Relaxed structures: TaW3S7Se

One point defect at a time was put into TaW3S7Se: S vacancy (site 5 of 7); S-on-W antisite (site 1 of 3). The perfect cell has 36 atoms. Its lattice was held, and the atoms relaxed.

TaW3S7Se (P3m1), relaxed in PBE+D3(BJ) (GPAW):
{"group": "P3m1", "cell": {"a": 3.204, "c": 24.325}, "sites": [["S", "1a", 0, 0, 0.4453], ["S", "1a", 0, 0, 0.8101], ["S", "1a", 0, 0, 0.9381], ["S", "1b", "1/3", "2/3", 0.0577], ["S", "1b", "1/3", "2/3", 0.1857], ["S", "1b", "1/3", "2/3", 0.5626], ["S", "1b", "1/3", "2/3", 0.6906], ["Se", "1a", 0, 0, 0.3071], ["Ta", "1b", "1/3", "2/3", 0.3803], ["W", "1a", 0, 0, 0.1217], ["W", "1a", 0, 0, 0.6266], ["W", "1b", "1/3", "2/3", 0.8741]]}

A neutral S vacancy (site 5 of 7) in TaW3S7Se (P3m1), 36-atom cell, relaxed in PBE+D3(BJ) (GPAW):
{"group": "P31m", "cell": {"a": 5.549, "c": 24.325}, "sites": [["S", "1a", 0, 0, 0.3097], ["S", "1a", 0, 0, 0.4377], ["S", "1a", 0, 0, 0.9409], ["S", "2b", "1/3", "2/3", 0.3097], ["S", "2b", "1/3", "2/3", 0.4377], ["S", "2b", "1/3", "2/3", 0.8141], ["S", "2b", "1/3", "2/3", 0.9416], ["S", "3c", 0, 0.3331, 0.0619], ["S", "3c", 0, 0.3334, 0.1899], ["S", "3c", 0, 0.3337, 0.5549], ["Se", "3c", 0, 0.3327, 0.6931], ["Ta", "1a", 0, 0, 0.6196], ["Ta", "2b", "1/3", "2/3", 0.6199], ["W", "1a", 0, 0, 0.126], ["W", "2b", "1/3", "2/3", 0.1259], ["W", "3c", 0, 0.3296, 0.8777], ["W", "3c", 0, 0.3333, 0.3737]]}

A neutral S-on-W antisite (site 1 of 3) in TaW3S7Se (P3m1), 36-atom cell, relaxed in PBE+D3(BJ) (GPAW):
36
Lattice="4.8056 2.7745 0 4.8056 -2.7745 0 0 0 -24.3252" pbc="T T T"
S 3.225 -0.096 -22.812
S 9.544 -0.03 -22.83
S 6.327 0.08 -22.812
S 7.012 -1.491 -21.251
W 8.018 0.874 -21.258
W 4.758 0.971 -21.258
S 3.226 -0.095 -19.7
S 9.547 -0.028 -19.687
S 6.328 0.08 -19.7
S 6.38 -1.857 -16.811
S 4.779 0.92 -16.812
S 7.983 0.918 -16.812
W 3.177 -0.007 -15.254
W 6.38 -0.006 -15.254
W 9.584 -0.007 -15.254
S 6.38 -1.856 -13.696
S 4.779 0.918 -13.696
S 7.982 0.919 -13.696
S 3.178 -0.006 -10.823
S 6.381 -0.006 -10.823
S 9.586 -0.006 -10.823
Ta 6.383 -1.855 -9.241
Ta 4.779 0.92 -9.241
Ta 7.984 0.918 -9.241
Se 3.178 -0.006 -7.46
Se 6.381 -0.006 -7.46
Se 9.586 -0.006 -7.46
S 6.384 -1.854 -4.489
S 4.782 0.92 -4.489
S 7.986 0.921 -4.489
W 3.18 -0.005 -2.93
W 6.384 -0.004 -2.93
W 9.587 -0.005 -2.93
S 6.383 -1.855 -1.373
S 4.782 0.922 -1.372
S 7.987 0.92 -1.372
